Tetragonal Ti3Ru2Au from first principles

Ti3Ru2Au was built from Ti3Ru2Ir (P4/mmm) by replacing Ir by Au.

We optimised the atoms and lattice with plane-wave r2SCAN in our DFT code, keeping the symmetry. For comparison we relaxed it with the hybrid HSE06 (our DFT code).

Computing times, on virtual CPUs of a shared AMD EPYC server
Method | k-points | One run
r2SCAN (our DFT code) | 13×13×5 | 39 s on 1 CPU
r2SCAN+SOC (our DFT code) | 13×13×5 | 90 s on 1 CPU
HSE06 (our DFT code) | 12×12×5 | 33 s on 8 CPUs
RPA@r2SCAN (VASP) | n/a | not given
One run is the wall time to compute the 6-atom cell from scratch, at fixed geometry with those k-points, plus any analysis of its bands, orbitals and charges, which differs between methods. The RPA's time for a cell covers about twenty starts of its program, on the primitive cell and several k-meshes, which count as one run.

The plasma energy is the unscreened one, from the bands' slopes on the Fermi surface, which was sampled on a fine grid of its own, and not on the k-mesh. It is not the plasmon's energy, which is shifted by transitions between bands. Among metals that have been measured, Drude fits to optical data mostly come within 10% of such values for simple and noble metals. They are up to about 40% lower for transition metals and their compounds, and lower still for strongly correlated ones. The mean over directions is a root mean square. Spin-orbit coupling can matter with Au: in tests on metals with 5d elements, it lowered the plasma energy by 5% typically and 17% at most. The product ρλ of resistivity and mean free path follows from the Fermi surface alone, which was sampled on a fine grid of its own, and not on the k-mesh. It assumes one mean free path λ for all electrons, and gives neither ρ nor λ by itself. The smaller it is, the less resistivity a thin film's or wire's surfaces add. As a guide to real films it is rough: among metals that have been measured, fits to resistivity against thickness match it for some, and are larger for most, at times tenfold. The mean over directions is a harmonic one. Spin-orbit coupling can matter with Au: in tests on W and Pt, it raised ρλ by 10 to 25%. HSE06 tends to make a metal's bands too wide and its moments too large, so a GGA is often nearer to measurement.

data_Ti3Ru2Au
_symmetry_space_group_name_H-M 'P4/mmm'
_symmetry_Int_Tables_number 123
_cell_length_a 3.052
_cell_length_b 3.052
_cell_length_c 9.865
_cell_angle_alpha 90
_cell_angle_beta 90
_cell_angle_gamma 90
loop_
_atom_site_label
_atom_site_fract_x
_atom_site_fract_y
_atom_site_fract_z
Ti1 0 0 0
Ti2 0 0 0.3114
Ru1 0.5 0.5 0.1574
Au1 0.5 0.5 0.5

Method | Formation energy (eV/atom) | Volume per atom (Å³) | Drude plasma energy (mean over directions), in eV | Resistivity times mean free path, ρλ (mean over directions), in 10⁻¹⁶ Ω m²
r2SCAN | −0.651 | 15.32 | 4.06 | 12.2
HSE06 | −0.724 | 15.21 | n/a | n/a

It has no band gap in r2SCAN, and the states at the Fermi level are mainly Ti d. It has none in HSE06 either.

At 0 K, PBEsol in our DFT code finds an imaginary vibration in a supercell of 192 atoms, which may only come from too few k-points. The RPA's numerical error is about 5 meV per atom in a crystal with a clear gap and 15 in one without, or at times three times that, so it doesn't resolve smaller differences. In RPA@r2SCAN (VASP), at the r2SCAN geometry, this crystal's formation energy from the elements is −0.582 eV/atom.